K2Na4MnO5 (Cmcm)

The starting structure is that of Na6PbO5 (Cmcm), with Pb replaced by Mn, and the Na on one of its sites replaced by K.

Method
VASP relaxed the atoms and the lattice in PBE+U, with PBE PAW potentials (O, Na_pv, K_sv, Mn_pv), a 520 eV cutoff, Gaussian smearing of 0.05 eV, U = 3.9 eV on Mn d and 4×4×2 k-points along the computed cell's own vectors. r2SCAN was run once at that geometry, with no U, from the same starting spins. The spins are collinear and spin–orbit coupling is left out, so no moment has an orbital part. An atom's moment is the part within a sphere round it, so the atoms' moments needn't add up to the cell's. In a test, such moments on V to Ni lay typically 0.2 to 0.4 μB from measured ordered moments. In a test, a search of spin orders like the one below ended with antiparallel spins for three in four known antiferromagnets, and with parallel ones for seven in eight ferromagnets.

Computing times, on virtual CPUs of a shared Intel Xeon server
Method | k-points | Work | Runs | Total CPU time
PBE+U (VASP) | 4×4×2 | 1 cell of 24 atoms, relaxed | 4 | 83 min
r2SCAN (VASP) | 4×4×2 | 1 cell of 24 atoms, fixed geometry | 1 | 64 min
A total includes any relaxation, mostly from another method's geometry, and further runs for band edges, spin states, other properties or references, whose cells and meshes can differ.

A machine-learned potential finds that the relaxed structure, once disturbed, distorts and gains about 12 meV per atom or more. The PBE+U formation energy is against the pure elements, each relaxed by the same method but with no U on Mn. It includes the fitted corrections of Wang et al. (2021) that the Materials Project uses: −0.687 eV for each O and −1.668 eV for each Mn. In a test on known compounds, such values lay typically 0.05 eV per atom from measured enthalpies, and over 0.18 in one case of ten. It doesn't show whether the crystal is stable against other compounds.

Structure
The crystal is orthorhombic (Cmcm). Its 24-atom cell in fractional coordinates:
a, b, c = 6.047, 6.047, 11.187 Å; α, β, γ = 90°, 90°, 61.06°
O 0.5397 0.4603 0.75
O 0.9666 0.2913 0.1298
O 0.7087 0.0334 0.3702
O 0.9666 0.2913 0.3702
O 0.0334 0.7087 0.6298
O 0.0334 0.7087 0.8702
O 0.7087 0.0334 0.1298
O 0.2913 0.9666 0.8702
O 0.4603 0.5397 0.25
O 0.2913 0.9666 0.6298
Na 0.8565 0.1435 0.9165
Na 0.8565 0.1435 0.5835
Na 0.1435 0.8565 0.4165
Na 0.798 0.6812 0.25
Na 0.3188 0.202 0.25
Na 0.1435 0.8565 0.0835
Na 0.6812 0.798 0.75
Na 0.202 0.3188 0.75
K 0.315 0.315 0
K 0.685 0.685 0.5
K 0.685 0.685 0
K 0.315 0.315 0.5
Mn 0.7687 0.2313 0.25
Mn 0.2313 0.7687 0.75

Spin moments in μB, in the same order of atoms:
PBE+U: −0.08 −0.04 −0.04 −0.04 −0.04 −0.04 −0.04 −0.04 −0.08 −0.04 0.00 0.00 0.00 0.00 0.00 0.00 0.00 0.00 0.00 0.00 0.00 0.00 3.15 3.15
r2SCAN: −0.02 0.01 0.01 0.01 0.01 0.01 0.01 0.01 −0.02 0.01 0.00 0.00 0.00 0.00 0.00 0.00 0.00 0.00 0.00 0.00 0.00 0.00 2.86 2.86

Results
Property | Method and value
Net spin moment of the 24-atom cell | PBE+U gives 6.00 μB, r2SCAN gives 6.00 μB
Formation energy | PBE+U gives −1.556 eV/atom
Volume | PBE+U gives 14.92 Å³ per atom

In PBE+U the state given has parallel spins, and a gap at the computed k-points. Its spins started with sizes of 5 μB on Mn. The crystal was first relaxed from a start with parallel spins, and one other pattern of signs was then tried at that geometry. The first state is the one given. The other had antiparallel spins that cancel, and lay within 1 meV per atom of Mn of it, above or below. So small a difference leaves the true order open. The relaxation kept the symmetry of the atoms and their starting spins. Any distortions of under 0.02 Å were then averaged out.